Relaxed structures: Mg2Sc3Ag

In Mg2Sc3Ag, every Sc atom was replaced by Ti, Y or La. Each began in the structure of Mg2Sc3Ag, and the atoms and the lattice relaxed within its symmetry.

Mg2Sc3Ag (P4/mmm), relaxed in optB88-vdW (VASP):
{"group": "P4/mmm", "cell": {"a": 3.509, "c": 10.553}, "sites": [["Ag", "1d", 0.5, 0.5, 0.5], ["Mg", "2h", 0.5, 0.5, 0.1695], ["Sc", "1a", 0, 0, 0], ["Sc", "2g", 0, 0, 0.3443]]}

Mg2Sc3Ag (P4/mmm), relaxed in MS0 (VASP):
{"group": "P4/mmm", "cell": {"a": 3.544, "c": 10.526}, "sites": [["Ag", "1d", 0.5, 0.5, 0.5], ["Mg", "2h", 0.5, 0.5, 0.1695], ["Sc", "1a", 0, 0, 0], ["Sc", "2g", 0, 0, 0.3445]]}

Mg2Sc3Ag (P4/mmm), relaxed in r2SCAN+D3(BJ)-ATM (our DFT code):
{"group": "P4/mmm", "cell": {"a": 3.506, "c": 10.579}, "sites": [["Ag", "1d", 0.5, 0.5, 0.5], ["Mg", "2h", 0.5, 0.5, 0.1705], ["Sc", "1a", 0, 0, 0], ["Sc", "2g", 0, 0, 0.3459]]}

Mg2Sc3Ag (P4/mmm), relaxed in HSE06 (our DFT code):
{"group": "P4/mmm", "cell": {"a": 3.52, "c": 10.76}, "sites": [["Ag", "1d", 0.5, 0.5, 0.5], ["Mg", "2h", 0.5, 0.5, 0.17], ["Sc", "1a", 0, 0, 0], ["Sc", "2g", 0, 0, 0.3479]]}

Mg2Ti3Ag (P4/mmm), spin-polarized, unstable to distortion according to a learned potential, relaxed in PBEsol (our DFT code) (doubtful: it relaxed to a cell whose proportions differ from the given one's by over 8%):
{"group": "P4/mmm", "cell": {"a": 3.411, "c": 9.195}, "sites": [["Ag", "1d", 0.5, 0.5, 0.5], ["Mg", "2h", 0.5, 0.5, 0.1722], ["Ti", "1a", 0, 0, 0], ["Ti", "2g", 0, 0, 0.3436]]}

Mg2Ti3Ag (P4/mmm), spin-polarized, unstable to distortion according to a learned potential, relaxed in optB88-vdW (VASP) (doubtful: it relaxed to a cell whose proportions differ from the given one's by over 8%):
{"group": "P4/mmm", "cell": {"a": 3.447, "c": 9.184}, "sites": [["Ag", "1d", 0.5, 0.5, 0.5], ["Mg", "2h", 0.5, 0.5, 0.1712], ["Ti", "1a", 0, 0, 0], ["Ti", "2g", 0, 0, 0.3412]]}

Mg2Ti3Ag (P4/mmm), spin-polarized, unstable to distortion according to a learned potential, relaxed in r2SCAN+D3(BJ)-ATM (our DFT code) (doubtful):
{"group": "P4/mmm", "cell": {"a": 3.356, "c": 9.811}, "sites": [["Ag", "1d", 0.5, 0.5, 0.5], ["Mg", "2h", 0.5, 0.5, 0.1736], ["Ti", "1a", 0, 0, 0], ["Ti", "2g", 0, 0, 0.3481]]}

Mg2Y3Ag (P4/mmm), relaxed in optB88-vdW (VASP):
{"group": "P4/mmm", "cell": {"a": 3.716, "c": 11.137}, "sites": [["Ag", "1d", 0.5, 0.5, 0.5], ["Mg", "2h", 0.5, 0.5, 0.1677], ["Y", "1a", 0, 0, 0], ["Y", "2g", 0, 0, 0.3425]]}

Mg2Y3Ag (P4/mmm), relaxed in r2SCAN+D3(BJ)-ATM (our DFT code):
{"group": "P4/mmm", "cell": {"a": 3.718, "c": 11.228}, "sites": [["Ag", "1d", 0.5, 0.5, 0.5], ["Mg", "2h", 0.5, 0.5, 0.169], ["Y", "1a", 0, 0, 0], ["Y", "2g", 0, 0, 0.3446]]}

Mg2Y3Ag (P4/mmm), relaxed in HSE06 (our DFT code):
{"group": "P4/mmm", "cell": {"a": 3.745, "c": 11.339}, "sites": [["Ag", "1d", 0.5, 0.5, 0.5], ["Mg", "2h", 0.5, 0.5, 0.1676], ["Y", "1a", 0, 0, 0], ["Y", "2g", 0, 0, 0.345]]}

Mg2La3Ag (P4/mmm), relaxed in optB88-vdW (VASP):
{"group": "P4/mmm", "cell": {"a": 3.926, "c": 11.503}, "sites": [["Ag", "1d", 0.5, 0.5, 0.5], ["La", "1a", 0, 0, 0], ["La", "2g", 0, 0, 0.342], ["Mg", "2h", 0.5, 0.5, 0.1674]]}

Mg2La3Ag (P4/mmm), relaxed in MS0 (VASP):
{"group": "P4/mmm", "cell": {"a": 3.916, "c": 11.557}, "sites": [["Ag", "1d", 0.5, 0.5, 0.5], ["La", "1a", 0, 0, 0], ["La", "2g", 0, 0, 0.3444], ["Mg", "2h", 0.5, 0.5, 0.167]]}

Mg2La3Ag (P4/mmm), relaxed in r2SCAN+D3(BJ)-ATM (our DFT code):
{"group": "P4/mmm", "cell": {"a": 3.921, "c": 11.537}, "sites": [["Ag", "1d", 0.5, 0.5, 0.5], ["La", "1a", 0, 0, 0], ["La", "2g", 0, 0, 0.3435], ["Mg", "2h", 0.5, 0.5, 0.168]]}

Mg2Y3Ag (P4/mmm), held on the lattice of Mg2Sc3Ag, relaxed in r2SCAN (our DFT code):
{"group": "P4/mmm", "cell": {"a": 3.521, "c": 10.66}, "sites": [["Ag", "1d", 0.5, 0.5, 0.5], ["Mg", "2h", 0.5, 0.5, 0.1665], ["Y", "1a", 0, 0, 0], ["Y", "2g", 0, 0, 0.3402]]}

Mg2Y3Ag (P4/mmm), held on the lattice of Mg2Sc3Ag, relaxed in PBEsol (our DFT code):
{"group": "P4/mmm", "cell": {"a": 3.486, "c": 10.557}, "sites": [["Ag", "1d", 0.5, 0.5, 0.5], ["Mg", "2h", 0.5, 0.5, 0.1668], ["Y", "1a", 0, 0, 0], ["Y", "2g", 0, 0, 0.3401]]}

Mg2Y3Ag (P4/mmm), held on the lattice of Mg2Sc3Ag, relaxed in optB88-vdW (VASP):
{"group": "P4/mmm", "cell": {"a": 3.509, "c": 10.555}, "sites": [["Ag", "1d", 0.5, 0.5, 0.5], ["Mg", "2h", 0.5, 0.5, 0.1657], ["Y", "1a", 0, 0, 0], ["Y", "2g", 0, 0, 0.3381]]}

Mg2Y3Ag (P4/mmm), held on the lattice of Mg2Sc3Ag, relaxed in r2SCAN+D3(BJ)-ATM (our DFT code):
{"group": "P4/mmm", "cell": {"a": 3.506, "c": 10.581}, "sites": [["Ag", "1d", 0.5, 0.5, 0.5], ["Mg", "2h", 0.5, 0.5, 0.1663], ["Y", "1a", 0, 0, 0], ["Y", "2g", 0, 0, 0.3398]]}

Mg2Y3Ag (P4/mmm), held on the lattice of Mg2Sc3Ag, relaxed in HSE06 (our DFT code):
{"group": "P4/mmm", "cell": {"a": 3.519, "c": 10.761}, "sites": [["Ag", "1d", 0.5, 0.5, 0.5], ["Mg", "2h", 0.5, 0.5, 0.1656], ["Y", "1a", 0, 0, 0], ["Y", "2g", 0, 0, 0.3393]]}
